Crystal record: Ag4Li3Zn (Im-3m)

This crystal was built from AuZn (Pm-3m) by replacing Au by Ag, then replacing 75% of the Zn by Li in an ordered pattern.

Method
Structure relaxed by r2SCAN in the program VASP. Relaxed separately: the machine-learned potential PET-OMat-S.

Computing times, on virtual CPUs of a shared server
Method | k-points | One run
r2SCAN (VASP) | 8×8×8 | 3.7 min on 2 CPUs
PET-OMat-S | n/a | under 1 s on 1 CPU
One run is the wall time to compute the 8-atom cell from scratch, at fixed geometry with those k-points, plus any analysis of its bands, orbitals and charges, which differs between methods.

The density of states is a broadened average over interpolated bands, and can be 20% or more from the value at the Fermi level itself.

Structure
The crystal is cubic (Im-3m). Its primitive cell in fractional coordinates:
a, b, c = 5.403, 5.403, 5.403 Å; α, β, γ = 70.53°, 109.47°, 70.53°
Li 0 0 0.5
Li 0 0.5 0
Li 0.5 0.5 0.5
Zn 0.5 0 0
Ag 0 0 0
Ag 0 0.5 0.5
Ag 0.5 0 0.5
Ag 0.5 0.5 0

Properties
Formation energy (eV/atom): r2SCAN gives −0.174, PET-OMat-S gives −0.222
Volume per atom (Å³): r2SCAN gives 15.18, PET-OMat-S gives 15.86
Bulk modulus (GPa): PET-OMat-S gives 55
Density of states within 0.4 eV of E_F (states/eV per atom): r2SCAN gives 0.29

It has no band gap in r2SCAN, and the states at the Fermi level are mainly Ag p and Ag d.

Stability
At 0 K, PET-OMat-S finds no imaginary vibration in a supercell of 64 atoms. Its r2SCAN energy of mixing from AgZn and AgLi in the Pm-3m structure is −30 meV/atom.